LaMnRuSi2 (I-4m2)

The starting structure is that of LaMn2Si2 (I4/mmm), with half of the Mn replaced by Ru in one ordered arrangement.

How was it computed?
Structure relaxed by PBEsol in the program VASP. Relaxed separately: the machine-learned potential PET-OMat-S.

Computing times, on virtual CPUs of a shared Intel Xeon server
Method | k-points | One run
PBEsol (VASP) | 10×10×10 | 2.5 min on 4 CPUs
PET-OMat-S | n/a | under 1 s on 1 CPU
One run is the wall time to compute the 5-atom cell from scratch, at fixed geometry with those k-points, plus any analysis of its bands, orbitals and charges, which differs between methods.

The formation energy's elemental references include antiferromagnetic fcc Mn. The density of states is a broadened average over interpolated bands, and can be 20% or more from the value at the Fermi level itself. Bulk LaMnRuSi2 was computed with parallel spins. At its relaxed geometry under PBEsol, the lower of two antiparallel starts ends about 35 meV per magnetic atom higher, and no other order was tried.

Where are the atoms?
The crystal is tetragonal (I-4m2). Its primitive cell in POSCAR format:
LaMnRuSi2
1.0
-4.0586 0 0
0 4.0586 0
2.0293 -2.0293 -5.1728
Si Mn Ru La
2 1 1 1
Direct
0.3726 0.3726 0.7451
0.6274 0.6274 0.2549
0.75 0.25 0.5
0.25 0.75 0.5
0 0 0

What does the calculation predict?
Property | PBEsol | PET-OMat-S
Formation energy (eV/atom) | −0.726 | −0.717
Spin moment per atom (μB) | 0.50 | n/a
Volume per atom (Å³) | 17.04 | 17.64
Bulk modulus (GPa) | n/a | 115
Density of states at E_F (states/eV per atom) | 0.49 | n/a

It has no band gap in PBEsol, and the states at the Fermi level are mainly Mn d and Ru d.

What is known of its stability?
At 0 K, PET-OMat-S finds no imaginary vibration in a supercell of 40 atoms.